Relaxed structures: BaCaZnS3

In BaCaZnS3, every Ba atom was replaced by Sr or Pb. Each began in the structure of BaCaZnS3, and the atoms and the lattice relaxed within its symmetry.

BaCaZnS3 (Cmcm), relaxed in PBEsol (Quantum ESPRESSO):
{"group": "Cmcm", "cell": {"a": 4.032, "b": 13.459, "c": 10.449}, "sites": [["Ba", "4c", 0, 0.2536, 0.75], ["Ca", "4a", 0, 0, 0], ["S", "4c", 0, 0.0661, 0.25], ["S", "8f", 0, 0.3655, 0.0713], ["Zn", "4c", 0, 0.4654, 0.25]]}

SrCaZnS3 (Cmcm), unstable to distortion according to a learned potential, relaxed in PBEsol (Quantum ESPRESSO):
{"group": "Cmcm", "cell": {"a": 3.93, "b": 12.961, "c": 10.536}, "sites": [["Ca", "4a", 0, 0, 0], ["S", "4c", 0, 0.0769, 0.25], ["S", "8f", 0, 0.3615, 0.0778], ["Sr", "4c", 0, 0.2475, 0.75], ["Zn", "4c", 0, 0.4703, 0.25]]}

PbCaZnS3 (Cmcm), unstable to distortion according to a learned potential, relaxed in PBEsol (Quantum ESPRESSO):
{"group": "Cmcm", "cell": {"a": 3.896, "b": 13.056, "c": 10.568}, "sites": [["Ca", "4a", 0, 0, 0], ["Pb", "4c", 0, 0.24, 0.75], ["S", "4c", 0, 0.0774, 0.25], ["S", "8f", 0, 0.3616, 0.0801], ["Zn", "4c", 0, 0.4739, 0.25]]}

SrCaZnS3 (Cmcm), held on the lattice of BaCaZnS3, relaxed in r2SCAN (VASP):
{"group": "Cmcm", "cell": {"a": 4.082, "b": 13.653, "c": 10.62}, "sites": [["Ca", "4a", 0, 0, 0], ["S", "4c", 0, 0.0766, 0.25], ["S", "8f", 0, 0.3677, 0.0801], ["Sr", "4c", 0, 0.2452, 0.75], ["Zn", "4c", 0, 0.4734, 0.25]]}

SrCaZnS3 (Cmcm), held on the lattice of BaCaZnS3, relaxed in PBEsol (Quantum ESPRESSO):
{"group": "Cmcm", "cell": {"a": 4.032, "b": 13.459, "c": 10.449}, "sites": [["Ca", "4a", 0, 0, 0], ["S", "4c", 0, 0.0778, 0.25], ["S", "8f", 0, 0.3662, 0.0785], ["Sr", "4c", 0, 0.2449, 0.75], ["Zn", "4c", 0, 0.4741, 0.25]]}
